Computed properties of Hg2CdSTe2 (I-4m2)

This crystal was derived from Hg2ZnSTe2 (I-4m2; itself made from HgTe by substitution) by replacing Zn by Cd.

How was it computed?
Structure relaxed by PBEsol in the program VASP. Also run on that structure: the hybrid HSE06 (VASP). Relaxed separately: the machine-learned potential PET-MAD-S 1.6.

Computing times, on virtual CPUs of a shared AMD EPYC server
Method | k-points | One run
PBEsol (VASP) | 5×5×5 | not given
r2SCAN (GPAW) | 5×5×5 | 11 min on 8 CPUs
HSE06 (VASP) | 3×3×3 | not given
HSE12 (VASP) | 3×3×3 | not given
PET-MAD-S 1.6 | n/a | under 1 s on 1 CPU
One run is the wall time to compute the 6-atom cell from scratch, at fixed geometry with those k-points, plus any analysis of its bands, orbitals and charges, which differs between methods.

Spin-orbit coupling is left out of the properties listed below, though the crystal holds Hg and Te. The formation energy's elemental references include the S8 molecule.

Where are the atoms?
The crystal is tetragonal (I-4m2). Its primitive cell in POSCAR format:
Hg2CdSTe2
1.0
0 -4.4795 0
-4.4795 0 0
2.2398 -2.2398 -9.3551
S Cd Te Hg
1 1 2 2
Direct
0.25 0.25 0.5
0 0 0
0.5892 0.9108 0.8216
0.9108 0.5892 0.1784
0.3211 0.6789 0.3577
0.6789 0.3211 0.6423

What is known of its stability?
At 0 K, PBEsol finds no imaginary vibration at the zone centre.

What does the calculation predict?
Band gap (eV): PBEsol gives 0.00, HSE06 gives 0.53
Formation energy (eV/atom): PBEsol gives −0.203, PET-MAD-S 1.6 gives −0.316
Volume per atom (Å³): PBEsol gives 31.29, PET-MAD-S 1.6 gives 32.06
Bulk modulus (GPa): PBEsol gives 46, PET-MAD-S 1.6 gives 43
Shear modulus (GPa): PBEsol gives 13, PET-MAD-S 1.6 gives 7

It has no band gap in PBEsol. Local-orbital vdW-DF2 in the program SIESTA disagrees on the volume per atom, giving 34.64 Å³. The hybrid HSE12 in the program VASP disagrees on the band gap, giving 0.80 eV.